Computed properties of Nb4WMo3 (P4/mmm)

The starting structure is a calculated one from the Alexandria database (agm005996007).

The DFT code relaxed the cell in r2SCAN, with the DFT code's soft PAW datasets, plane waves to 500 eV, Gaussian smearing of 0.1 eV. A copy was also relaxed with PBEsol and the machine-learned potential PET-MAD-S 1.6.

Computing times, on virtual CPUs of a shared AMD EPYC server
Method | k-points | One run
r2SCAN | 11×11×3 | 32 s on 1 CPU
PBEsol | 11×11×3 | 28 s on 1 CPU
r2SCAN+SOC | 11×11×3 | 77 s on 1 CPU
HSE06 | 9×9×3 | 40 s on 6 CPUs
HISS | 9×9×3 | 32 s on 6 CPUs
PET-MAD-S 1.6 | n/a | under 1 s on 1 CPU
One run is the wall time to compute the 8-atom cell from scratch, at fixed geometry with those k-points, plus any analysis of its bands, orbitals and charges, which differs between methods.

The resistivity is only the part that phonons cause in a perfect, ordered crystal, by the Boltzmann equation with harmonic phonons and no thermal expansion. In tests, half of 74 compounds measured 1.1 to 2 times r2SCAN's value, or 1.2 to 2.1 times PBEsol's, in part from their defects. A quarter measured more, carbides often several times as much, and a few about a third less than was computed. Spin-orbit coupling is left out, and can matter with W: in tests with Ta, W, Re, Ir and Pt, leaving it out put the resistivity 4 to 36% low. The mean over directions is the inverse of the mean conductivity, and is near a polycrystal's value.

The crystal is tetragonal (P4/mmm). Its primitive cell in extended XYZ format, in Å:
8
Lattice="3.2184 0 0 0 3.2184 0 0 0 12.9176" pbc="T T T"
Nb 0 0 1.626
Nb 0 0 11.292
Nb 0 0 4.848
Nb 0 0 8.069
Mo 1.609 1.609 6.459
Mo 1.609 1.609 3.232
Mo 1.609 1.609 9.686
W 1.609 1.609 0

At 0 K, r2SCAN finds no imaginary vibration in a supercell of 256 atoms.

Method | Formation energy (eV/atom) | Volume per atom (Å³) | Resistivity from phonons at 300 K (mean over directions), in μΩ cm | Bulk modulus (GPa)
r2SCAN | −0.108 | 16.72 | 4.9 | n/a
PBEsol | −0.106 | 16.35 | 4.5 | 237
PET-MAD-S 1.6 | −0.074 | 16.90 | n/a | 152

It has no band gap in r2SCAN, and the states at the Fermi level are mainly Mo d and Nb d. It has none in HSE06 or HISS either.